Relaxed structures: MnGa2SiO6

Hydrostatic pressure was applied to MnGa2SiO6. The atoms and the lattice relaxed at each pressure.

MnGa2SiO6 (P-6m2), at 3 GPa, spin-polarized, relaxed in PBEsol (VASP):
{"group": "P-6m2", "cell": {"a": 3.138, "c": 11.981}, "sites": [["Ga", "2h", "1/3", "2/3", 0.2561], ["Mn", "1a", 0, 0, 0], ["O", "1c", "1/3", "2/3", 0], ["O", "1d", "1/3", "2/3", 0.5], ["O", "2g", 0, 0, 0.1938], ["O", "2i", "2/3", "1/3", 0.3576], ["Si", "1f", "2/3", "1/3", 0.5]]}

MnGa2SiO6 (P-6m2), at 6 GPa, spin-polarized, relaxed in PBEsol (VASP):
{"group": "P-6m2", "cell": {"a": 3.125, "c": 11.856}, "sites": [["Ga", "2h", "1/3", "2/3", 0.255], ["Mn", "1a", 0, 0, 0], ["O", "1c", "1/3", "2/3", 0], ["O", "1d", "1/3", "2/3", 0.5], ["O", "2g", 0, 0, 0.1919], ["O", "2i", "2/3", "1/3", 0.3563], ["Si", "1f", "2/3", "1/3", 0.5]]}

MnGa2SiO6 (P-6m2), at 9 GPa, spin-polarized, relaxed in PBEsol (VASP):
{"group": "P-6m2", "cell": {"a": 3.112, "c": 11.749}, "sites": [["Ga", "2h", "1/3", "2/3", 0.2541], ["Mn", "1a", 0, 0, 0], ["O", "1c", "1/3", "2/3", 0], ["O", "1d", "1/3", "2/3", 0.5], ["O", "2g", 0, 0, 0.1903], ["O", "2i", "2/3", "1/3", 0.3551], ["Si", "1f", "2/3", "1/3", 0.5]]}
